Crystal record: BaCa2Bi2 (P-3m1)

This crystal was built from BaMg2Bi2 (P-3m1) by replacing Mg by Ca.

Method
The geometry is from LDA (VASP, 450 eV cutoff) under symmetry constraints. Single-point runs followed with the hybrid HSE06@PBE (GPAW). Values from the machine-learned potential PET-OMat-S and LAK (VASP) follow a separate relaxation.

Computing times, on virtual CPUs of a shared server
Method | k-points | One run
LDA (VASP) | 8×8×4 | not given
LAK (VASP) | 8×8×4 | not given
HSE06@PBE (GPAW) | 5×5×3 | 5.1 min on 4 CPUs
PET-OMat-S | n/a | under 1 s on 1 CPU
One run is the wall time to compute the 5-atom cell from scratch, at fixed geometry with those k-points, plus any analysis of its bands, orbitals and charges, which differs between methods.

The HSE06@PBE k-mesh misses a band edge, which was reached by a step of 0.10 eV along the LDA bands. Spin-orbit coupling is left out of the properties listed below, though the crystal holds Bi.

Structure
data_BaCa2Bi2
_symmetry_space_group_name_H-M 'P-3m1'
_symmetry_Int_Tables_number 164
_cell_length_a 5.167
_cell_length_b 5.167
_cell_length_c 8.237
_cell_angle_alpha 90
_cell_angle_beta 90
_cell_angle_gamma 120
loop_
_atom_site_label
_atom_site_fract_x
_atom_site_fract_y
_atom_site_fract_z
Ca1 0.6667 0.3333 0.3624
Ba1 0 0 0
Bi1 0.3333 0.6667 0.2462

Properties
Property | Method and value
Band gap (eV) | LDA gives 1.01, HSE06@PBE gives 1.58, LAK gives 1.32
Formation energy (eV/atom) | LDA gives −0.976, PET-OMat-S gives −0.892
Volume per atom (Å³) | LDA gives 38.09, PET-OMat-S gives 41.64, LAK gives 42.91
Bulk modulus (GPa) | PET-OMat-S gives 26
Harmonic-mean hole mass (m_e) | LAK gives 0.33
Highest TO phonon at Γ (cm⁻¹) | LDA gives 177, PET-OMat-S gives 162

In LDA the gap is indirect; the valence edge is mainly Bi p and Ca d; the conduction edge is mainly Ba d and Ca d.

Stability
At 0 K, LDA finds no imaginary vibration at the zone centre.